Relaxed structures: CdSiAs2

One point defect at a time was put into CdSiAs2: Si vacancy; Cd vacancy. The perfect cell has 28 atoms. Its lattice was held, and the atoms relaxed.

CdSiAs2 (R3m), relaxed in PBEsol (Quantum ESPRESSO):
{"group": "R3m", "cell": {"a": 4.096, "c": 20.296}, "sites": [["As", "3a", 0, 0, 0.3717], ["As", "3a", 0, 0, 0.8815], ["Cd", "3a", 0, 0, 0.5026], ["Si", "3a", 0, 0, 0.9941]]}

A neutral Si vacancy in CdSiAs2 (R3m), 28-atom cell, relaxed in PBEsol (Quantum ESPRESSO):
{"group": "R3", "cell": {"a": 10.837, "c": 20.296}, "sites": [["As", "3a", 0, 0, 0.3636], ["As", "3a", 0, 0, 0.9824], ["As", "9b", 0.047, 0.2445, 0.037], ["As", "9b", 0.0742, 0.2559, 0.5398], ["As", "9b", 0.142, 0.7373, 0.8734], ["As", "9b", 0.1451, 0.7132, 0.3687], ["Cd", "3a", 0, 0, 0.4987], ["Cd", "9b", 0.0708, 0.2517, 0.1722], ["Cd", "9b", 0.1683, 0.1368, 0.839], ["Si", "9b", 0.0467, 0.2357, 0.6533], ["Si", "9b", 0.144, 0.7192, 0.987]]}

A neutral Cd vacancy in CdSiAs2 (R3m), 28-atom cell, relaxed in PBEsol (Quantum ESPRESSO):
{"group": "R3", "cell": {"a": 10.837, "c": 20.296}, "sites": [["As", "3a", 0, 0, 0.4493], ["As", "3a", 0, 0, 0.9494], ["As", "9b", 0.0276, 0.1716, 0.117], ["As", "9b", 0.0473, 0.2412, 0.6084], ["As", "9b", 0.1412, 0.7191, 0.4494], ["As", "9b", 0.1426, 0.7167, 0.9459], ["Cd", "9b", 0.0538, 0.2553, 0.7439], ["Cd", "9b", 0.1522, 0.7447, 0.0804], ["Si", "3a", 0, 0, 0.5638], ["Si", "9b", 0.0447, 0.2303, 0.2292], ["Si", "9b", 0.1471, 0.7124, 0.5637]]}
